Relaxed structures: MgSiN2

In MgSiN2, one Mg atom in 8 was replaced by Co, Mo or Cd. All runs used one cell of 32 atoms, in which the atoms and the lattice relaxed.

MgSiN2 (Pna21), relaxed in r2SCAN+rVV10:
{"group": "Pna2_1", "cell": {"a": 5.263, "b": 6.447, "c": 4.977}, "sites": [["Mg", "4a", 0.0843, 0.1228, 0.0006], ["N", "4a", 0.0486, 0.5955, 0.3603], ["N", "4a", 0.109, 0.1555, 0.4232], ["Si", "4a", 0.0703, 0.6254, 0.0129]]}

Co substituting for Mg in MgSiN2 (Pna21), 1 in 8, spin-polarized, relaxed in HSE06:
32
Lattice="-5.2639 -0.0018 -4.9809 5.2633 0.0017 -4.9803 -0.0024 -6.429 -4.9806" pbc="T T T"
N 0.578 -5.42 -12.832
Si -0.376 -4.013 -12.39
N -2.917 -5.823 -10.658
N 2.365 -5.816 -10.664
N -0.27 -3.821 -10.662
Mg 0.435 -5.641 -9.968
Mg -2.204 -4.009 -9.954
Mg 3.093 -4.02 -9.954
Si 0.371 -2.409 -9.893
N 0.256 -2.601 -8.166
N -2.38 -0.613 -8.167
N 0.577 -5.427 -7.877
N -2.052 -4.215 -7.85
N 3.204 -4.215 -7.848
Mg -3.077 -2.427 -7.463
Mg 2.187 -2.422 -7.465
Mg -0.444 -0.783 -7.488
Si -2.998 -5.623 -7.41
Si 2.251 -5.621 -7.411
Si -0.364 -4.028 -7.41
N -0.234 -3.847 -5.676
N -3.207 -2.228 -5.359
N 2.058 -2.208 -5.36
N -0.586 -1.008 -5.379
N 4.695 -0.984 -5.351
Co 0.446 -5.642 -4.943
Si 0.372 -2.406 -4.918
Si -2.27 -0.815 -4.916
Si 3 -0.797 -4.913
N 0.251 -2.593 -3.19
N -2.369 -0.614 -3.189
Mg -0.438 -0.774 -2.468

Co substituting for Mg in MgSiN2 (Pna21), 1 in 8, spin-polarized, relaxed in PBEsol:
32
Lattice="-5.269 -0.003 -4.9901 5.2693 0.0036 -4.9904 -0.0039 -6.4374 -4.9898" pbc="T T T"
N 0.578 -5.421 -12.878
Si -0.38 -4.013 -12.42
N -2.951 -5.834 -10.67
N 2.357 -5.819 -10.688
N -0.281 -3.823 -10.684
Mg 0.425 -5.649 -9.993
Mg -2.223 -4.018 -9.969
Mg 3.108 -4.038 -9.969
Si 0.376 -2.412 -9.908
N 0.259 -2.603 -8.176
N -2.384 -0.616 -8.178
N 0.572 -5.436 -7.91
N -2.054 -4.217 -7.865
N 3.199 -4.219 -7.861
Mg -3.077 -2.433 -7.473
Mg 2.194 -2.423 -7.476
Mg -0.439 -0.777 -7.52
Si -3.002 -5.63 -7.43
Si 2.243 -5.627 -7.425
Si -0.361 -4.039 -7.422
N -0.213 -3.875 -5.678
N -3.204 -2.245 -5.368
N 2.068 -2.209 -5.372
N -0.59 -1.011 -5.408
N 4.716 -0.961 -5.348
Co 0.445 -5.653 -4.94
Si 0.376 -2.408 -4.928
Si -2.277 -0.822 -4.925
Si 3.006 -0.789 -4.92
N 0.249 -2.585 -3.194
N -2.363 -0.619 -3.192
Mg -0.431 -0.765 -2.456

Co substituting for Mg in MgSiN2 (Pna21), 1 in 8, spin-polarized, relaxed in r2SCAN:
32
Lattice="-5.2672 -0.0024 -4.9849 5.2666 0.0023 -4.9843 -0.0032 -6.4311 -4.9848" pbc="T T T"
N 0.577 -5.42 -12.845
Si -0.378 -4.012 -12.401
N -2.927 -5.827 -10.665
N 2.363 -5.817 -10.673
N -0.275 -3.821 -10.67
Mg 0.433 -5.643 -9.98
Mg -2.212 -4.012 -9.962
Mg 3.1 -4.026 -9.962
Si 0.373 -2.411 -9.899
N 0.257 -2.603 -8.171
N -2.381 -0.614 -8.173
N 0.576 -5.429 -7.889
N -2.053 -4.216 -7.856
N 3.203 -4.216 -7.854
Mg -3.079 -2.429 -7.469
Mg 2.189 -2.422 -7.471
Mg -0.444 -0.781 -7.501
Si -3 -5.625 -7.417
Si 2.249 -5.623 -7.417
Si -0.363 -4.031 -7.415
N -0.229 -3.853 -5.679
N -3.208 -2.233 -5.363
N 2.062 -2.208 -5.365
N -0.588 -1.009 -5.389
N 4.702 -0.979 -5.352
Co 0.445 -5.645 -4.943
Si 0.373 -2.406 -4.921
Si -2.273 -0.818 -4.919
Si 3.003 -0.795 -4.916
N 0.251 -2.591 -3.192
N -2.369 -0.615 -3.191
Mg -0.437 -0.771 -2.466

Co substituting for Mg in MgSiN2 (Pna21), 1 in 8, spin-polarized, relaxed in r2SCAN+rVV10:
32
Lattice="-5.2584 -0.0025 -4.9765 5.2579 0.0023 -4.976 -0.0032 -6.4244 -4.9764" pbc="T T T"
N 0.574 -5.415 -12.825
Si -0.379 -4.008 -12.38
N 2.359 -5.809 -10.654
N -0.276 -3.818 -10.651
N -2.924 -5.82 -10.646
Mg 0.43 -5.637 -9.964
Mg -2.21 -4.008 -9.945
Mg 3.093 -4.022 -9.945
Si 0.373 -2.409 -9.882
N 0.258 -2.598 -8.156
N -2.376 -0.614 -8.157
N 0.573 -5.424 -7.878
N -2.052 -4.21 -7.845
N 3.196 -4.21 -7.842
Mg -3.072 -2.426 -7.456
Mg 2.187 -2.42 -7.459
Mg -0.441 -0.78 -7.489
Si -2.996 -5.619 -7.404
Si 2.244 -5.617 -7.405
Si -0.363 -4.027 -7.403
N -0.228 -3.85 -5.668
N -3.2 -2.232 -5.355
N 2.06 -2.207 -5.357
N -0.585 -1.006 -5.382
N 4.696 -0.977 -5.344
Co 0.442 -5.639 -4.934
Si 0.374 -2.403 -4.913
Si -2.268 -0.817 -4.911
Si 2.999 -0.794 -4.908
N 0.252 -2.587 -3.185
N -2.364 -0.616 -3.184
Mg -0.434 -0.77 -2.462

Mo substituting for Mg in MgSiN2 (Pna21), 1 in 8, spin-polarized, relaxed in HSE06:
32
Lattice="-5.2339 0.0089 -4.9459 5.2497 -0.0086 -4.9627 0.0184 -6.5564 -4.9542" pbc="T T T"
N 0.59 -5.538 -12.793
Si -0.329 -4.124 -12.333
N -2.77 -5.951 -10.592
N 2.43 -5.931 -10.592
N -0.2 -3.941 -10.594
Mg 0.468 -5.749 -9.87
Mg -2.183 -4.088 -9.911
Mg 3.065 -4.072 -9.885
Si 0.402 -2.495 -9.855
N 0.274 -2.672 -8.132
N -2.357 -0.618 -8.117
N -2.046 -4.301 -7.82
N 3.196 -4.301 -7.79
N 0.583 -5.537 -7.669
Mg -0.392 -0.797 -7.457
Si -2.97 -5.731 -7.382
Si 2.315 -5.746 -7.356
Si -0.379 -4.074 -7.367
Mg -3.032 -2.469 -7.425
Mg 2.198 -2.479 -7.417
N -0.271 -3.759 -5.664
N 4.667 -1.138 -5.364
N -3.16 -2.254 -5.324
N 2.065 -2.246 -5.323
N -0.538 -0.982 -5.287
Mo 0.341 -5.712 -5.23
Si 0.388 -2.398 -4.861
Si -2.244 -0.825 -4.86
Si 3 -0.837 -4.895
N 0.258 -2.665 -3.15
N -2.375 -0.627 -3.14
Mg -0.448 -0.839 -2.482

Mo substituting for Mg in MgSiN2 (Pna21), 1 in 8, spin-polarized, relaxed in PBEsol:
32
Lattice="-5.2426 0.012 -4.9527 5.2589 -0.0127 -4.97 0.0231 -6.572 -4.9619" pbc="T T T"
N 0.592 -5.548 -12.851
Si -0.329 -4.134 -12.359
N -2.781 -5.977 -10.6
N 2.42 -5.946 -10.61
N -0.203 -3.952 -10.611
Mg 0.462 -5.762 -9.873
Mg -2.195 -4.098 -9.928
Mg 3.069 -4.097 -9.896
Si 0.408 -2.501 -9.868
N 0.275 -2.681 -8.138
N -2.36 -0.621 -8.125
N -2.052 -4.308 -7.837
N 3.198 -4.312 -7.798
N 0.586 -5.556 -7.678
Mg -0.386 -0.796 -7.481
Si 2.321 -5.766 -7.366
Si -2.975 -5.744 -7.4
Si -0.382 -4.092 -7.375
Mg -3.031 -2.475 -7.436
Mg 2.205 -2.49 -7.425
N -0.265 -3.781 -5.66
N 4.696 -1.116 -5.36
N -3.157 -2.27 -5.332
N 2.081 -2.252 -5.333
N -0.535 -0.985 -5.308
Mo 0.361 -5.706 -5.244
Si 0.398 -2.4 -4.865
Si -2.244 -0.838 -4.865
Si 3.011 -0.83 -4.903
N 0.26 -2.662 -3.149
N -2.377 -0.634 -3.139
Mg -0.444 -0.835 -2.472

Mo substituting for Mg in MgSiN2 (Pna21), 1 in 8, spin-polarized, relaxed in r2SCAN:
32
Lattice="-5.2427 0.0096 -4.9522 5.2606 -0.0101 -4.9714 0.0209 -6.5611 -4.9622" pbc="T T T"
N 0.591 -5.542 -12.809
Si -0.329 -4.123 -12.349
N -2.762 -5.961 -10.615
N 2.427 -5.94 -10.609
N -0.204 -3.943 -10.608
Mg 0.468 -5.753 -9.886
Mg -2.189 -4.093 -9.924
Mg 3.072 -4.08 -9.908
Si 0.404 -2.499 -9.867
N 0.277 -2.676 -8.142
N -2.356 -0.619 -8.132
N -2.049 -4.304 -7.831
N 3.207 -4.304 -7.809
N 0.592 -5.54 -7.689
Mg -0.393 -0.8 -7.466
Si 2.326 -5.752 -7.374
Si -2.976 -5.736 -7.391
Si -0.379 -4.08 -7.377
Mg -3.036 -2.469 -7.436
Mg 2.204 -2.482 -7.431
N -0.274 -3.758 -5.671
N 4.678 -1.138 -5.371
N -3.166 -2.257 -5.331
N 2.071 -2.25 -5.333
N -0.537 -0.985 -5.295
Mo 0.356 -5.707 -5.231
Si 0.394 -2.399 -4.866
Si -2.243 -0.829 -4.867
Si 3.008 -0.839 -4.904
N 0.262 -2.664 -3.153
N -2.379 -0.626 -3.146
Mg -0.448 -0.834 -2.482

Mo substituting for Mg in MgSiN2 (Pna21), 1 in 8, spin-polarized, relaxed in r2SCAN+rVV10:
32
Lattice="-5.2309 0.0098 -4.9425 5.2495 -0.0096 -4.9623 0.021 -6.5568 -4.9524" pbc="T T T"
N 0.588 -5.54 -12.787
Si -0.328 -4.121 -12.326
N -2.757 -5.955 -10.591
N 2.425 -5.934 -10.586
N -0.202 -3.942 -10.586
Mg 0.467 -5.748 -9.865
Mg -2.185 -4.09 -9.907
Mg 3.064 -4.076 -9.887
Si 0.406 -2.497 -9.849
N 0.277 -2.672 -8.125
N -2.35 -0.62 -8.113
N -2.047 -4.3 -7.819
N 3.197 -4.299 -7.793
N 0.588 -5.537 -7.676
Mg -0.389 -0.799 -7.451
Si -2.969 -5.732 -7.377
Si 2.319 -5.748 -7.359
Si -0.38 -4.076 -7.363
Mg -3.026 -2.468 -7.422
Mg 2.202 -2.48 -7.417
N -0.275 -3.755 -5.659
N 4.67 -1.138 -5.364
N -3.156 -2.255 -5.322
N 2.07 -2.249 -5.324
N -0.532 -0.982 -5.286
Mo 0.349 -5.705 -5.223
Si 0.394 -2.398 -4.857
Si -2.238 -0.828 -4.858
Si 3.003 -0.838 -4.895
N 0.262 -2.662 -3.145
N -2.373 -0.628 -3.137
Mg -0.444 -0.835 -2.48

Cd substituting for Mg in MgSiN2 (Pna21), 1 in 8, relaxed in HSE06:
32
Lattice="-5.283 0.0016 -5.0199 5.2789 -0.0011 -5.0156 -0.0004 -6.4774 -5.0174" pbc="T T T"
N 0.57 -5.48 -12.785
Si -0.378 -4.043 -12.449
N -2.81 -5.862 -10.784
N 2.41 -5.864 -10.727
N -0.261 -3.855 -10.724
Mg 0.453 -5.677 -10.057
Mg -2.198 -4.033 -10.031
Mg 3.08 -4.025 -10.023
Si 0.364 -2.434 -9.976
N 0.25 -2.606 -8.245
N -2.379 -0.621 -8.247
N 0.594 -5.449 -7.934
N -2.067 -4.256 -7.924
N 3.227 -4.238 -7.916
Si 2.286 -5.661 -7.487
Si -0.373 -4.04 -7.492
Mg -3.086 -2.446 -7.522
Mg 2.187 -2.438 -7.519
Mg -0.462 -0.809 -7.473
Si -2.995 -5.668 -7.437
N -0.305 -3.777 -5.772
N 4.65 -1.096 -5.465
N -3.226 -2.217 -5.406
N 2.044 -2.236 -5.404
N -0.573 -1.005 -5.363
Cd 0.402 -5.689 -4.963
Si -2.268 -0.811 -4.95
Si 2.999 -0.831 -4.959
Si 0.365 -2.419 -4.946
N 0.263 -2.645 -3.217
N -2.396 -0.608 -3.219
Mg -0.441 -0.793 -2.538

Cd substituting for Mg in MgSiN2 (Pna21), 1 in 8, relaxed in PBEsol:
32
Lattice="-5.2914 0.0016 -5.0334 5.287 -0.0006 -5.0288 -0.0009 -6.4951 -5.0304" pbc="T T T"
N 0.567 -5.496 -12.823
Si -0.382 -4.052 -12.483
N -2.822 -5.877 -10.81
N 2.41 -5.877 -10.754
N -0.266 -3.865 -10.751
Mg 0.448 -5.693 -10.084
Mg -2.209 -4.045 -10.056
Mg 3.085 -4.04 -10.046
Si 0.367 -2.44 -10.001
N 0.251 -2.611 -8.264
N -2.383 -0.624 -8.267
N 0.591 -5.466 -7.963
N -2.073 -4.265 -7.947
N 3.227 -4.247 -7.938
Si -3 -5.683 -7.458
Si 2.286 -5.677 -7.507
Si -0.373 -4.053 -7.513
Mg -3.088 -2.453 -7.539
Mg 2.193 -2.444 -7.537
Mg -0.46 -0.809 -7.497
N -0.302 -3.795 -5.785
N 4.664 -1.091 -5.48
N -3.227 -2.229 -5.422
N 2.053 -2.242 -5.42
N -0.573 -1.007 -5.385
Cd 0.403 -5.704 -4.97
Si 0.368 -2.425 -4.96
Si -2.272 -0.815 -4.964
Si 3.005 -0.83 -4.971
N 0.264 -2.647 -3.224
N -2.397 -0.612 -3.225
Mg -0.437 -0.79 -2.54

Cd substituting for Mg in MgSiN2 (Pna21), 1 in 8, relaxed in r2SCAN:
32
Lattice="-5.2878 0.0012 -5.0255 5.2833 -0.0009 -5.0207 -0.001 -6.4855 -5.0229" pbc="T T T"
N 0.569 -5.488 -12.793
Si -0.379 -4.048 -12.461
N -2.812 -5.87 -10.797
N 2.414 -5.871 -10.737
N -0.263 -3.86 -10.734
Mg 0.453 -5.684 -10.071
Mg -2.202 -4.039 -10.043
Mg 3.083 -4.031 -10.034
Si 0.364 -2.438 -9.987
N 0.251 -2.609 -8.254
N -2.379 -0.622 -8.256
N 0.594 -5.456 -7.942
N -2.07 -4.261 -7.934
N 3.229 -4.243 -7.925
Si 2.288 -5.669 -7.494
Si -0.374 -4.044 -7.501
Mg -3.089 -2.449 -7.531
Mg 2.189 -2.441 -7.528
Mg -0.462 -0.81 -7.48
Si -2.997 -5.675 -7.444
N -0.308 -3.778 -5.78
N 4.653 -1.101 -5.475
N -3.228 -2.22 -5.413
N 2.046 -2.238 -5.41
N -0.573 -1.005 -5.368
Cd 0.398 -5.697 -4.968
Si 0.365 -2.421 -4.951
Si -2.27 -0.812 -4.955
Si 3.002 -0.833 -4.964
N 0.264 -2.649 -3.22
N -2.399 -0.609 -3.222
Mg -0.441 -0.793 -2.543

Cd substituting for Mg in MgSiN2 (Pna21), 1 in 8, relaxed in r2SCAN+rVV10:
32
Lattice="-5.2785 0.0011 -5.0172 5.2739 -0.0008 -5.0123 -0.0012 -6.4785 -5.0145" pbc="T T T"
N 0.565 -5.484 -12.771
Si -0.38 -4.043 -12.439
N -2.808 -5.862 -10.777
N 2.409 -5.863 -10.717
N -0.264 -3.857 -10.714
Mg 0.45 -5.678 -10.054
Mg -2.201 -4.035 -10.026
Mg 3.075 -4.026 -10.017
Si 0.364 -2.435 -9.97
N 0.251 -2.604 -8.239
N -2.374 -0.623 -8.241
N 0.59 -5.451 -7.931
N -2.069 -4.255 -7.922
N 3.221 -4.237 -7.914
Si 2.282 -5.662 -7.482
Si -0.374 -4.04 -7.489
Mg -3.082 -2.446 -7.518
Mg 2.187 -2.438 -7.516
Mg -0.459 -0.81 -7.467
Si -2.993 -5.669 -7.431
N -0.308 -3.776 -5.769
N 4.647 -1.099 -5.468
N -3.22 -2.219 -5.406
N 2.045 -2.237 -5.403
N -0.57 -1.003 -5.36
Cd 0.395 -5.691 -4.958
Si 2.997 -0.832 -4.956
Si 0.366 -2.419 -4.943
Si -2.265 -0.811 -4.947
N 0.265 -2.646 -3.213
N -2.394 -0.609 -3.215
Mg -0.438 -0.792 -2.54
